Orthorhombic Nd2Ni3SiGe4 from first principles

The starting structure is that of Tm2Rh3Ge5 (C2/c), with Tm replaced by Nd, Rh replaced by Ni, and the Ge on one of its sites replaced by Si.

VASP relaxed the atoms and the lattice in PBE, with PBE PAW potentials (Si, Ni_pv, Ge_d, Nd_3), a 520 eV cutoff, Gaussian smearing of 0.1 eV and 4×4×5 k-points along the computed cell's own vectors. The spins are collinear and spin–orbit coupling is left out, so no moment has an orbital part. An atom's moment is the part within a sphere round it, so the atoms' moments needn't add up to the cell's.

Computing times, on virtual CPUs of a shared Intel Xeon server
Method | k-points | Work | Runs | Total CPU time
PBE (VASP) | 4×4×5 | 1 cell of 20 atoms, relaxed | 5 | 6.2 h
A total includes any relaxation, mostly from another method's geometry, and further runs for band edges, spin states, other properties or references, whose cells and meshes can differ.

The 4f electrons of Nd are frozen in the core, as in Nd³⁺, so no computed moment includes theirs. By Hund's rules the free ion has 3.27 μB, from spin and orbit together, and a crystal's field can lower that. The PBE formation energy is against the pure elements, each relaxed by the same method, and has no fitted corrections. In a test on known compounds, such values lay typically 0.05 eV per atom from measured enthalpies, and over 0.18 in one case of ten. It doesn't show whether the crystal is stable against other compounds.

The crystal is orthorhombic (Ibam). Its 20-atom cell in fractional coordinates:
a, b, c = 8.208, 8.208, 5.92 Å; α, β, γ = 111.14°, 111.14°, 91.44°
Si 0.5 0.5 0.25
Si 0.5 0.5 0.75
Ni 0.5206 0.2666 0.3936
Ni 0.7334 0.4794 0.1064
Ni 0.4794 0.7334 0.6064
Ni 0.2666 0.5206 0.8936
Ni 0 0 0.25
Ni 0 0 0.75
Ge 0.2569 0.0516 0.1543
Ge 0.9484 0.7431 0.3457
Ge 0.7431 0.9484 0.8457
Ge 0.0516 0.2569 0.6543
Ge 0.7608 0.2392 0.25
Ge 0.2392 0.7608 0.75
Ge 0.2392 0.7608 0.25
Ge 0.7608 0.2392 0.75
Nd 0.6064 0.8702 0.2383
Nd 0.1298 0.3936 0.2617
Nd 0.3936 0.1298 0.7617
Nd 0.8702 0.6064 0.7383

Spin moments in μB, without the 4f electrons of Nd, in the same order of atoms:
PBE: 0.00 0.00 0.00 0.00 0.00 0.00 0.00 0.00 0.00 0.00 0.00 0.00 0.00 0.00 0.00 0.00 0.00 0.00 0.00 0.00

Property | Method and value
Net spin moment of the 20-atom cell, without the 4f electrons of Nd | PBE gives 0.00 μB
Formation energy | PBE gives −0.678 eV/atom
Volume | PBE gives 17.07 Å³ per atom

In PBE the state given has no atom with a moment of 0.1 μB or more, and no gap or one of under 0.1 eV. Its spins started with sizes of 1.5 μB on Ni. The crystal was first relaxed from a start with parallel spins, and two other patterns of signs were then tried at that geometry. Both ended with much the same moments as the first. An order that wasn't tried may lie lower. The relaxation kept the symmetry of the atoms and their starting spins. Any distortions of under 0.02 Å were then averaged out. The crystal started in the space group C2/c and ended in Ibam.